Monoclinic Sc6Fe3Zn3B2C from first principles

Sc6Fe3Zn3B2C was modelled from Sc2FeZnC (P4/mmm) by replacing 66.7% of the C by B in an ordered pattern.

r2SCAN: meta-GGA DFT (VASP), gave the structure
PBEsol: plane-wave DFT (VASP), relaxed for itself
PBEsol+SOC: plane-wave DFT (VASP), at the r2SCAN geometry

Computing times, on virtual CPUs of a shared Intel Xeon server
Method | k-points | One run
r2SCAN (VASP) | 6×6×5 | not given
r2SCAN (GPAW) | 6×6×5 | 43 min on 8 CPUs
PBEsol (VASP) | 6×6×5 | not given
PBEsol+SOC (VASP) | 6×6×5 | not given
PBEsol+DMFT (w2dynamics) | 6×6×4 | not given
One run is the wall time to compute the 15-atom cell from scratch, at fixed geometry with those k-points, plus any analysis of its bands, orbitals and charges, which differs between methods. DMFT's k-points and times are for primitive cells, which can have fewer atoms, and one run covers its bands and all the iterations of its loop.

A machine-learned potential finds that this structure, once disturbed, distorts and gains at least 6 meV per atom. r2SCAN tends to overstate a metal's moments. The formation energy's elemental references include diamond-cubic C. The density of states is a broadened average over interpolated bands, and can be 20% or more from the value at the Fermi level itself. The spins were started parallel, and another order may lie lower.

data_Sc6Fe3Zn3B2C
_symmetry_space_group_name_H-M 'C2/m'
_symmetry_Int_Tables_number 12
_cell_length_a 9.897
_cell_length_b 6.558
_cell_length_c 7.529
_cell_angle_alpha 90
_cell_angle_beta 101.85
_cell_angle_gamma 90
loop_
_atom_site_label
_atom_site_fract_x
_atom_site_fract_y
_atom_site_fract_z
B1 0.1677 0 0.1706
C1 0 0.5 0.5
Sc1 0.085 0.2542 0.3382
Sc2 0.25 0.25 0
Fe1 0.3379 0 0.3352
Fe2 0 0 0
Zn1 0.1629 0 0.6715
Zn2 0 0.5 0

At 0 K, the machine-learned potential SevenNet-l3i5 finds it unstable, with imaginary vibration at the zone centre (down to 81i cm⁻¹).

Method | Formation energy (eV/atom) | Spin moment per atom (μB) | Volume per atom (Å³) | Density of states within 0.4 eV of E_F (states/eV per atom)
r2SCAN | −0.266 | 0.12 | 15.94 | 0.53
PBEsol | −0.299 | 0.01 | 15.26 | 0.66
PBEsol+SOC | n/a | 0.03 | n/a | 0.69

It has no band gap in r2SCAN, and the states at the Fermi level are mainly Fe d and Sc d. Dynamical mean-field theory (PBEsol+DMFT in w2dynamics; U = 6.6 eV and J = 0.82 eV on Fe d) describes the paramagnet at 600 K. Such results depend on U and J. The paramagnet is a Fermi liquid. It has a mass enhancement of 1.3 and no large unscreened d moment.